Computed properties of Ta10IrPd (P-1)

Ta10IrPd was derived from Ta5Pt (C2/m) by replacing Pt by Pd, then replacing 50% of the Pd by Ir in an ordered pattern.

Method
r2SCAN: meta-GGA DFT (our DFT code), gave the structure
HSE06: hybrid DFT (our DFT code), relaxed for itself
SevenNet-0: machine-learned potential, relaxed for itself

Computing times, on virtual CPUs of a shared AMD EPYC server
Method | k-points | One run
r2SCAN (our DFT code) | 7×5×5 | 3 min on 1 CPU
MS0 (VASP) | 7×5×5 | not given
r2SCAN+SOC (our DFT code) | 7×5×5 | 3 min on 6 CPUs
HSE06 (our DFT code) | 7×5×5 | 1.9 min on 8 CPUs
SevenNet-0 | n/a | under 1 s on 1 CPU
PBEsol+DMFT (w2dynamics) | 8×6×6 | not given
One run is the wall time to compute the 12-atom cell from scratch, at fixed geometry with those k-points, plus any analysis of its bands, orbitals and charges, which differs between methods. DMFT's k-points and times are for primitive cells, which can have fewer atoms, and one run covers its bands and all the iterations of its loop.

HSE06 tends to make a metal's bands too wide and its moments too large, so a GGA is often nearer to measurement. The density of states is a broadened average over interpolated bands, and can be 20% or more from the value at the Fermi level itself.

Structure
The crystal is triclinic (P-1). Its primitive cell in extended XYZ format, in Å:
12
Lattice="-5.145 1.6641 0.004 -0.0002 6.6557 -0.0019 -3.0789 -1.6621 -6.0716" pbc="T T T"
Ta -5.142 1.664 -0.006
Ta -3.082 1.666 -6.063
Ta -6.165 6.636 -2.02
Ta -6.167 3.347 -2.02
Ta -2.057 -0.018 -4.049
Ta -2.059 3.35 -4.05
Ta -5.119 -0.016 -5.06
Ta -5.126 3.346 -5.041
Ta -3.098 6.64 -1.029
Ta -3.105 3.346 -1.009
Ir -4.112 4.993 -3.035
Pd -4.112 1.665 -3.034

Stability
At 0 K, PBEsol in our DFT code finds no imaginary vibration at the zone centre.

Properties
Property | r2SCAN | HSE06 | SevenNet-0
Formation energy (eV/atom) | −0.221 | −0.272 | −0.206
Volume per atom (Å³) | 17.33 | 17.33 | 17.73
Bulk modulus (GPa) | 223 | 227 | 205
Density of states within 0.4 eV of E_F (states/eV per atom) | 0.64 | 0.52 | n/a
Shear modulus (GPa) | 83 | 89 | 25
Debye temperature from elasticity (K) | 286 | 297 | 159

It has no band gap in r2SCAN, and the states at the Fermi level are mainly Ta d. It has none in HSE06 either. Dynamical mean-field theory (PBEsol+DMFT in w2dynamics; U = 5.1 eV and J = 0.7 eV on Pd d) describes the paramagnet at 600 K. Such results depend on U and J. The paramagnet is a Fermi liquid. It has a mass enhancement of 1.0 and no large unscreened d moment.